Computed properties of TaNb3P3N (Cm)

This crystal was built from TaNb3P4 (Cm; itself made from NbP by substitution) by replacing 25% of the P by N in an ordered pattern.

Structure relaxed by r2SCAN in our DFT code. Relaxed separately: the hybrid HSE06 (our DFT code), PBEsol (our DFT code) and the machine-learned potential PET-OMAD-S.

Computing times, on virtual CPUs of a shared AMD EPYC server
Method | k-points | One run
r2SCAN (our DFT code) | 10×10×6 | 2 min on 1 CPU
PBEsol (our DFT code) | 10×10×6 | 90 s on 1 CPU
MS0 (VASP) | 10×10×6 | not given
HSE06 (our DFT code) | 10×10×6 | 81 s on 8 CPUs
PET-OMAD-S | n/a | under 1 s on 1 CPU
One run is the wall time to compute the 8-atom cell from scratch, at fixed geometry with those k-points, plus any analysis of its bands, orbitals and charges, which differs between methods.

The formation energy's elemental references include orthorhombic P. HSE06 tends to make a metal's bands too wide and its moments too large, so a GGA is often nearer to measurement. The density of states is a broadened average over interpolated bands, and can be 20% or more from the value at the Fermi level itself.

The crystal is monoclinic (Cm). Its primitive cell in fractional coordinates:
a, b, c = 3.161, 6.074, 6.57 Å; α, β, γ = 105.54°, 90°, 105.08°
N 0.9195 0.8389 0.959
P 0.6713 0.3426 0.0803
P 0.9172 0.8344 0.4586
P 0.6602 0.3204 0.587
Nb 0.4939 0.9878 0.7674
Nb 0.2647 0.5294 0.8784
Nb 0.4949 0.9899 0.2267
Ta 0.2477 0.4955 0.3773

Method | Formation energy (eV/atom) | Volume per atom (Å³) | Bulk modulus (GPa) | Density of states within 0.4 eV of E_F (states/eV per atom)
r2SCAN | −0.983 | 14.63 | n/a | 0.18
HSE06 | −1.020 | 14.39 | n/a | 0.11
PBEsol | −0.991 | 14.30 | n/a | 0.22
PET-OMAD-S | −1.007 | 14.32 | 209 | n/a

It has no band gap in r2SCAN, and the states at the Fermi level are mainly Nb d. It has none in HSE06 either.

At 0 K, r2SCAN finds no imaginary vibration at the zone centre. Its r2SCAN energy of mixing from TaNb3P4 and TaNb3N4 in the Cm structure is +158 meV/atom.